Relaxed structures: Ru3Al2B2

Films of Ru3Al2B2 with (100) faces were cut to different thicknesses. Each has the bulk's composition, and bare surfaces. The in-plane lattice was held at the bulk's, and all atoms relaxed.

The (100) surface of Ru3Al2B2 (Cmmm), 4.5 Å film, relaxed in r2SCAN:
21
Lattice="17.6463 0 0 0 2.9169 0 0 0 16.0244" pbc="T T F"
B 3.899 1.458 6.422
B 13.747 1.458 6.422
Ru 5.431 0 6.576
Ru 12.216 0 6.576
Al 1.542 1.458 6.592
Al 16.104 1.458 6.592
Ru 8.823 0 6.653
Ru 0 0 8.012
Ru 3.077 0 8.012
Ru 14.569 0 8.012
B 4.929 1.458 8.012
Al 7.265 1.458 8.012
Al 10.381 1.458 8.012
B 12.717 1.458 8.012
Ru 5.431 0 9.448
Ru 8.823 0 9.372
Ru 12.216 0 9.448
Al 1.542 1.458 9.433
Al 16.104 1.458 9.433
B 3.899 1.458 9.602
B 13.747 1.458 9.602

The (100) surface of Ru3Al2B2 (Cmmm), 4.5 Å film, relaxed in PBEsol:
21
Lattice="17.6207 0 0 0 2.9021 0 0 0 16.0244" pbc="T T F"
B 3.859 1.451 6.428
B 13.762 1.451 6.428
Ru 5.395 0 6.566
Ru 12.225 0 6.566
Al 1.515 1.451 6.564
Al 16.105 1.451 6.564
Ru 8.81 0 6.713
Ru 0 0 8.012
Ru 3.058 0 8.012
Ru 14.563 0 8.012
B 4.885 1.451 8.012
Al 7.186 1.451 8.012
Al 10.435 1.451 8.012
B 12.736 1.451 8.012
Ru 8.81 0 9.311
Ru 5.395 0 9.458
Ru 12.225 0 9.458
Al 1.515 1.451 9.46
Al 16.105 1.451 9.46
B 3.859 1.451 9.597
B 13.762 1.451 9.597

The (100) surface of Ru3Al2B2 (Cmmm), 6.0 Å film, relaxed in r2SCAN:
28
Lattice="17.6463 0 0 0 2.9169 0 0 0 17.5366" pbc="T T F"
Al 1.555 1.458 6.352
B 4.42 1.458 6.438
B 13.226 1.458 6.438
Al 16.091 1.458 6.352
Ru 5.853 0 6.855
Ru 8.823 0 6.912
Ru 11.793 0 6.855
Ru 0 0 7.556
Ru 3.2 0 7.592
Ru 14.446 0 7.592
B 5.076 1.458 8.181
B 12.571 1.458 8.181
Al 7.451 1.458 8.35
Al 10.196 1.458 8.35
Al 1.372 1.458 9.187
Al 16.274 1.458 9.187
B 3.747 1.458 9.356
B 13.899 1.458 9.356
Ru 5.623 0 9.944
Ru 12.023 0 9.944
Ru 8.823 0 9.98
Ru 0 0 10.625
Ru 2.97 0 10.682
Ru 14.676 0 10.682
B 4.403 1.458 11.098
B 13.243 1.458 11.098
Al 7.268 1.458 11.185
Al 10.378 1.458 11.185

The (100) surface of Ru3Al2B2 (Cmmm), 6.0 Å film, relaxed in PBEsol:
28
Lattice="17.6207 0 0 0 2.9021 0 0 0 17.5366" pbc="T T F"
Al 1.571 1.451 6.329
Al 16.049 1.451 6.329
B 4.432 1.451 6.443
B 13.189 1.451 6.443
Ru 5.87 0 6.861
Ru 8.81 0 6.928
Ru 11.75 0 6.861
Ru 0 0 7.535
Ru 3.219 0 7.596
Ru 14.402 0 7.596
B 5.075 1.451 8.185
B 12.545 1.451 8.185
Al 7.436 1.451 8.375
Al 10.185 1.451 8.375
Al 1.375 1.451 9.161
Al 16.246 1.451 9.161
B 3.735 1.451 9.351
B 13.886 1.451 9.351
Ru 5.592 0 9.941
Ru 12.029 0 9.941
Ru 8.81 0 10.001
Ru 0 0 10.608
Ru 2.94 0 10.676
Ru 14.681 0 10.676
B 4.379 1.451 11.094
B 13.242 1.451 11.094
Al 7.239 1.451 11.208
Al 10.382 1.451 11.208

The (100) surface of Ru3Al2B2 (Cmmm), 7.6 Å film, relaxed in r2SCAN:
35
Lattice="17.6463 0 0 0 2.9169 0 0 0 19.0488" pbc="T T F"
Ru 8.823 0 6.513
B 3.941 1.458 6.452
B 13.705 1.458 6.452
Al 1.601 1.458 6.591
Al 16.045 1.458 6.591
Ru 5.514 0 6.673
Ru 12.133 0 6.673
Ru 0 0 7.85
B 4.942 1.458 8.015
Al 7.418 1.458 7.951
Al 10.228 1.458 7.951
B 12.704 1.458 8.015
Ru 3.093 0 8.101
Ru 14.553 0 8.101
Ru 5.729 0 9.524
Ru 8.823 0 9.524
Ru 11.918 0 9.524
Al 1.363 1.458 9.524
B 3.929 1.458 9.524
B 13.718 1.458 9.524
Al 16.283 1.458 9.524
Ru 3.093 0 10.948
Ru 14.553 0 10.948
B 4.942 1.458 11.034
B 12.704 1.458 11.034
Al 7.418 1.458 11.098
Al 10.228 1.458 11.098
Ru 0 0 11.199
Ru 5.514 0 12.376
Ru 12.133 0 12.376
Ru 8.823 0 12.535
Al 1.601 1.458 12.458
Al 16.045 1.458 12.458
B 3.941 1.458 12.597
B 13.705 1.458 12.597

The (100) surface of Ru3Al2B2 (Cmmm), 7.6 Å film, relaxed in PBEsol:
35
Lattice="17.6207 0 0 0 2.9021 0 0 0 19.0488" pbc="T T F"
Ru 8.81 0 6.539
B 3.933 1.451 6.463
B 13.688 1.451 6.463
Al 1.592 1.451 6.565
Al 16.028 1.451 6.565
Ru 5.505 0 6.677
Ru 12.115 0 6.677
Ru 0 0 7.849
B 4.922 1.451 8.022
Al 7.387 1.451 7.954
Al 10.234 1.451 7.954
B 12.699 1.451 8.022
Ru 3.085 0 8.098
Ru 14.536 0 8.098
Ru 5.715 0 9.524
Ru 8.81 0 9.524
Ru 11.906 0 9.524
Al 1.357 1.451 9.524
B 3.913 1.451 9.524
B 13.708 1.451 9.524
Al 16.264 1.451 9.524
Ru 3.085 0 10.95
Ru 14.536 0 10.95
B 4.922 1.451 11.026
B 12.699 1.451 11.026
Al 7.387 1.451 11.094
Al 10.234 1.451 11.094
Ru 0 0 11.2
Ru 5.505 0 12.372
Ru 12.115 0 12.372
Ru 8.81 0 12.51
Al 1.592 1.451 12.484
Al 16.028 1.451 12.484
B 3.933 1.451 12.585
B 13.688 1.451 12.585
